Zr2Fe3In3Sn (P63/mcm)

The starting structure is that of Zr5Sn4 (P63/mcm), with the Zr on one of its sites replaced by Fe, and the Sn on one of its sites replaced by In.

Method
VASP relaxed the atoms and the lattice in PBE, with PBE PAW potentials (Fe_pv, Zr_sv, In_d, Sn_d), a 520 eV cutoff, Gaussian smearing of 0.1 eV and 4×4×5 k-points along the computed cell's own vectors. The spins are collinear and spin–orbit coupling is left out, so no moment has an orbital part. An atom's moment is the part within a sphere round it, so the atoms' moments needn't add up to the cell's. In a test, such moments on V to Ni lay typically 0.2 to 0.4 μB from measured ordered moments. In a test, a search of spin orders like the one below ended with antiparallel spins for three in four known antiferromagnets, and with parallel ones for seven in eight ferromagnets.

Computing times, on virtual CPUs of a shared server
Method | k-points | Work | Runs | Total CPU time
PBE (VASP) | 4×4×5 | 1 cell of 18 atoms, relaxed | 10 | 5.5 h
A total includes any relaxation, mostly from another method's geometry, and further runs for band edges, spin states, other properties or references, whose cells and meshes can differ.

A machine-learned potential finds that the relaxed structure, once disturbed, distorts and gains about 38 meV per atom or more. The PBE formation energy is against the pure elements, each relaxed by the same method, and has no fitted corrections. In a test on known compounds, such values lay typically 0.05 eV per atom from measured enthalpies, and over 0.18 in one case of ten.

Results
Net spin moment of the 18-atom cell: PBE gives 12.48 μB
Formation energy: PBE gives 0.123 eV/atom
Volume: PBE gives 18.92 Å³ per atom

In PBE the state given has parallel spins, and no gap or one of under 0.1 eV. Its spins started with sizes of 3 μB on Fe. The crystal was first relaxed from a start with parallel spins, and two other patterns of signs were then tried at that geometry. The first state is the one given. The nearest other had antiparallel spins that don't cancel, with a net moment of 7.86 μB for this cell, and lay 3 meV per atom of Fe above it. So small a difference leaves the true order open. The relaxation kept the symmetry of the atoms and their starting spins. Any distortions of under 0.02 Å were then averaged out.

As the formation energy is positive, the crystal is unstable against its elements in this method.

Structure
The crystal is hexagonal, P63/mcm (No. 193), with a = 8.194 Å, c = 5.856 Å. These and the sites are of the conventional cell, and the computed one has 18 atoms.

Element | Site | Position | Spin moment in PBE (μB)
Fe | 6g | 0, 0.3032, 1/4 | 2.39
Zr | 4d | 1/3, 2/3, 0 | −0.17
In | 6g | 0, 0.6417, 1/4 | −0.06
Sn | 2b | 0, 0, 0 | −0.08